Relaxed structures: Sr4ZnIn3

Films of Sr4ZnIn3 with (110) faces were cut to different thicknesses. Each has the bulk's composition, and bare surfaces. The in-plane lattice was held at the bulk's, and all atoms relaxed.

Sr4ZnIn3 (P4/mmm), relaxed in PBEsol:
{"group": "P4/mmm", "cell": {"a": 3.936, "c": 16.078}, "sites": [["In", "1d", 0.5, 0.5, 0.5], ["In", "2h", 0.5, 0.5, 0.2465], ["Sr", "2g", 0, 0, 0.1168], ["Sr", "2g", 0, 0, 0.3734], ["Zn", "1c", 0.5, 0.5, 0]]}

The (110) surface of Sr4ZnIn3 (P4/mmm), 5.6 Å film, relaxed in r2SCAN:
16
Lattice="16.3508 0 0 0 5.6412 0 0 0 15.7831" pbc="T T F"
Sr 6.146 2.821 6.238
Sr 10.205 2.821 6.238
Sr 2.032 2.821 6.379
Sr 14.319 2.821 6.379
In 8.175 0 6.732
In 4.132 0 6.77
In 12.219 0 6.77
Zn 0 0 6.969
Zn 0 2.821 8.814
In 4.132 2.821 9.013
In 12.219 2.821 9.013
In 8.175 2.821 9.051
Sr 2.032 0 9.404
Sr 14.319 0 9.404
Sr 6.146 0 9.545
Sr 10.205 0 9.545

The (110) surface of Sr4ZnIn3 (P4/mmm), 5.6 Å film, relaxed in PBEsol:
16
Lattice="16.0771 0 0 0 5.5664 0 0 0 15.7831" pbc="T T F"
Sr 6.058 2.783 6.195
Sr 10.019 2.783 6.195
Sr 2.013 2.783 6.39
Sr 14.064 2.783 6.39
In 4.118 0 6.815
In 8.039 0 6.792
In 11.959 0 6.815
Zn 0 0 7.002
Zn 0 2.783 8.781
In 4.118 2.783 8.968
In 8.039 2.783 8.992
In 11.959 2.783 8.968
Sr 2.013 0 9.393
Sr 14.064 0 9.393
Sr 6.058 0 9.588
Sr 10.019 0 9.588

The (110) surface of Sr4ZnIn3 (P4/mmm), 8.3 Å film, relaxed in r2SCAN:
24
Lattice="16.3508 0 0 0 5.6412 0 0 0 18.5662" pbc="T T F"
Sr 6.118 2.821 6.337
Sr 10.232 2.821 6.337
In 4.089 0 6.525
In 8.175 0 6.53
In 12.262 0 6.525
Sr 2.016 2.821 6.494
Sr 14.335 2.821 6.494
Zn 0 0 6.747
Sr 1.971 0 9.283
Sr 6.135 0 9.283
Sr 10.216 0 9.283
Sr 14.379 0 9.283
Zn 0 2.821 9.283
In 4.114 2.821 9.283
In 8.175 2.821 9.283
In 12.236 2.821 9.283
Zn 0 0 11.82
In 4.089 0 12.041
In 8.175 0 12.036
In 12.262 0 12.041
Sr 2.016 2.821 12.073
Sr 14.335 2.821 12.073
Sr 6.118 2.821 12.229
Sr 10.232 2.821 12.229

The (110) surface of Sr4ZnIn3 (P4/mmm), 8.3 Å film, relaxed in PBEsol:
24
Lattice="16.0771 0 0 0 5.5664 0 0 0 18.5662" pbc="T T F"
Sr 6.018 2.783 6.373
Sr 10.059 2.783 6.373
Sr 1.973 2.783 6.524
Sr 14.104 2.783 6.524
In 4.017 0 6.585
In 8.039 0 6.576
In 12.06 0 6.585
Zn 0 0 6.769
Sr 1.927 0 9.283
Sr 6.036 0 9.283
Sr 10.041 0 9.283
Sr 14.15 0 9.283
Zn 0 2.783 9.283
In 4.051 2.783 9.283
In 8.039 2.783 9.283
In 12.026 2.783 9.283
Zn 0 0 11.797
In 4.017 0 11.981
In 8.039 0 11.99
In 12.06 0 11.981
Sr 1.973 2.783 12.042
Sr 14.104 2.783 12.042
Sr 6.018 2.783 12.194
Sr 10.059 2.783 12.194

The (110) surface of Sr4ZnIn3 (P4/mmm), 11.1 Å film, relaxed in r2SCAN:
32
Lattice="16.3508 0 0 0 5.6412 0 0 0 21.3493" pbc="T T F"
Sr 6.089 2.821 6.189
Sr 10.262 2.821 6.189
Sr 1.957 2.821 6.441
Sr 14.394 2.821 6.441
In 8.175 0 6.593
In 4.043 0 6.665
In 12.307 0 6.665
Zn 0 0 6.859
In 8.175 2.821 8.9
In 4.102 2.821 8.997
In 12.249 2.821 8.997
Zn 0 2.821 9.084
Sr 1.964 0 9.397
Sr 6.149 0 9.405
Sr 10.202 0 9.405
Sr 14.387 0 9.397
Sr 6.149 2.821 11.944
Sr 10.202 2.821 11.944
Sr 1.964 2.821 11.952
Sr 14.387 2.821 11.952
Zn 0 0 12.265
In 4.102 0 12.352
In 8.175 0 12.45
In 12.249 0 12.352
Zn 0 2.821 14.49
In 4.043 2.821 14.685
In 12.307 2.821 14.685
In 8.175 2.821 14.756
Sr 1.957 0 14.909
Sr 14.394 0 14.909
Sr 6.089 0 15.161
Sr 10.262 0 15.161

The (110) surface of Sr4ZnIn3 (P4/mmm), 11.1 Å film, relaxed in PBEsol:
32
Lattice="16.0771 0 0 0 5.5664 0 0 0 21.3493" pbc="T T F"
Sr 5.992 2.783 6.217
Sr 10.085 2.783 6.217
Sr 1.929 2.783 6.488
Sr 14.148 2.783 6.488
In 8.039 0 6.644
In 3.986 0 6.721
In 12.091 0 6.721
Zn 0 0 6.909
In 8.039 2.783 8.92
In 4.051 2.783 9.023
In 12.026 2.783 9.023
Zn 0 2.783 9.103
Sr 1.935 0 9.414
Sr 6.056 0 9.428
Sr 10.022 0 9.428
Sr 14.142 0 9.414
Sr 1.935 2.783 11.935
Sr 6.056 2.783 11.921
Sr 10.022 2.783 11.921
Sr 14.142 2.783 11.935
Zn 0 0 12.247
In 4.051 0 12.326
In 12.026 0 12.326
In 8.039 0 12.429
Zn 0 2.783 14.441
In 3.986 2.783 14.628
In 12.091 2.783 14.628
In 8.039 2.783 14.705
Sr 1.929 0 14.862
Sr 14.148 0 14.862
Sr 5.992 0 15.132
Sr 10.085 0 15.132

The (110) surface of Sr4ZnIn3 (P4/mmm), 13.9 Å film, relaxed in r2SCAN:
40
Lattice="16.3508 0 0 0 5.6412 0 0 0 24.1324" pbc="T T F"
Sr 6.1 2.821 6.23
Sr 10.251 2.821 6.23
In 8.175 0 6.505
Sr 1.99 2.821 6.457
Sr 14.361 2.821 6.457
In 4.047 0 6.574
In 12.304 0 6.574
Zn 0 0 6.809
In 8.175 2.821 9.013
In 4.1 2.821 9.12
In 12.251 2.821 9.12
Zn 0 2.821 9.157
Sr 1.957 0 9.344
Sr 6.143 0 9.291
Sr 10.207 0 9.291
Sr 14.394 0 9.344
Zn 0 0 12.066
In 4.094 0 12.066
In 8.175 0 12.066
In 12.257 0 12.066
Sr 1.981 2.821 12.066
Sr 6.166 2.821 12.066
Sr 10.184 2.821 12.066
Sr 14.37 2.821 12.066
Sr 1.957 0 14.789
Sr 6.143 0 14.842
Sr 10.207 0 14.842
Sr 14.394 0 14.789
Zn 0 2.821 14.975
In 4.1 2.821 15.013
In 12.251 2.821 15.013
In 8.175 2.821 15.119
Zn 0 0 17.324
In 4.047 0 17.558
In 8.175 0 17.628
In 12.304 0 17.558
Sr 1.99 2.821 17.675
Sr 14.361 2.821 17.675
Sr 6.1 2.821 17.903
Sr 10.251 2.821 17.903

The (110) surface of Sr4ZnIn3 (P4/mmm), 13.9 Å film, relaxed in PBEsol:
40
Lattice="16.0771 0 0 0 5.5664 0 0 0 24.1324" pbc="T T F"
Sr 5.996 2.783 6.295
Sr 10.081 2.783 6.295
Sr 1.95 2.783 6.508
Sr 14.127 2.783 6.508
In 8.039 0 6.598
In 3.978 0 6.659
In 12.099 0 6.659
Zn 0 0 6.86
In 8.039 2.783 9.053
Zn 0 2.783 9.186
In 4.031 2.783 9.153
In 12.047 2.783 9.153
Sr 6.036 0 9.332
Sr 10.041 0 9.332
Sr 1.915 0 9.374
Sr 14.162 0 9.374
Zn 0 0 12.066
In 4.017 0 12.066
In 8.039 0 12.066
In 12.06 0 12.066
Sr 1.941 2.783 12.066
Sr 6.056 2.783 12.066
Sr 10.022 2.783 12.066
Sr 14.136 2.783 12.066
Sr 1.915 0 14.758
Sr 6.036 0 14.801
Sr 10.041 0 14.801
Sr 14.162 0 14.758
Zn 0 2.783 14.946
In 4.031 2.783 14.979
In 12.047 2.783 14.979
In 8.039 2.783 15.079
Zn 0 0 17.272
In 3.978 0 17.474
In 8.039 0 17.535
In 12.099 0 17.474
Sr 1.95 2.783 17.624
Sr 14.127 2.783 17.624
Sr 5.996 2.783 17.838
Sr 10.081 2.783 17.838
